LaFeC2 (Amm2)

This crystal was built from DyFeC2 (Amm2) by replacing Dy by La.

PBEsol: plane-wave DFT (our DFT code), gave the structure
HSE06: hybrid DFT (our DFT code), relaxed for itself
PET-OMat-S: machine-learned potential, relaxed for itself
r2SCAN: meta-GGA DFT (VASP), relaxed for itself

Computing times, on virtual CPUs of a shared AMD EPYC server
Method | k-points | One run
PBEsol (our DFT code) | 10×10×10 | 37 s on 1 CPU
r2SCAN (VASP) | 10×10×10 | not given
HSE06 (our DFT code) | 8×8×8 | 71 s on 6 CPUs
PET-OMat-S | n/a | under 1 s on 1 CPU
PBEsol+DMFT (w2dynamics) | 14×14×14 | not given
One run is the wall time to compute the 4-atom cell from scratch, at fixed geometry with those k-points, plus any analysis of its bands, orbitals and charges, which differs between methods. DMFT's k-points and times are for primitive cells, which can have fewer atoms, and one run covers its bands and all the iterations of its loop.

PBEsol: This metal's shear constants change too much with the k-mesh or smearing to give. The properties listed below are for a state with no moment on Fe. The formation energy's elemental references include diamond-cubic C. The Fermi velocity is from interpolated bands, which at times puts it 10 to 20% too low. HSE06 tends to make a metal's bands too wide and its moments too large, so a GGA is often nearer to measurement. The density of states is a broadened average over interpolated bands, and can be 20% or more from the value at the Fermi level itself. A review of the runs doubts the density of states, mean Fermi velocity, formation energy and volume per atom from r2SCAN (VASP) and HSE06 (our DFT code), as a missing or small moment may come from starting with too little spin, or none.

Property | Method and value
Formation energy (eV/atom) | PBEsol gives −0.247, HSE06 gives 0.148, PET-OMat-S gives −0.228, r2SCAN gives −0.200
Volume per atom (Å³) | PBEsol gives 13.38, HSE06 gives 13.47, PET-OMat-S gives 13.70, r2SCAN gives 13.75
Bulk modulus (GPa) | PBEsol gives 167, PET-OMat-S gives 133
Density of states at E_F (states/eV per atom) | PBEsol gives 0.58, HSE06 gives 0.38, r2SCAN gives 0.53
Highest phonon at Γ (cm⁻¹) | PBEsol gives 1235, PET-OMat-S gives 1173, r2SCAN gives 1234
Mean Fermi velocity (10⁵ m/s) | PBEsol gives 2.7, HSE06 gives 3.9, r2SCAN gives 2.9

It has no band gap in PBEsol, and the states at the Fermi level are mainly Fe d. It has none in HSE06 either. Dynamical mean-field theory (PBEsol+DMFT in w2dynamics; U = 6.6 eV and J = 0.82 eV on Fe d; no 4f states) describes the paramagnet at 600 K. Such results depend on U and J. The paramagnet is a Fermi liquid. It has a mass enhancement of 1.4 and no large unscreened d moment.

At 0 K, PBEsol finds no imaginary vibration at the zone centre, though PET-OMat-S finds it unstable, with imaginary vibration in a supercell of 32 atoms (down to 117i cm⁻¹).

The crystal is orthorhombic (Amm2). Its primitive cell in extended XYZ format, in Å:
4
Lattice="0 0 -4.0717 2.9088 2.259 0 2.9088 -2.259 0" pbc="T T T"
C 1.679 -0.7 -2.036
C 1.679 0.7 -2.036
Fe 3.533 0 -2.036
La 5.8 0 0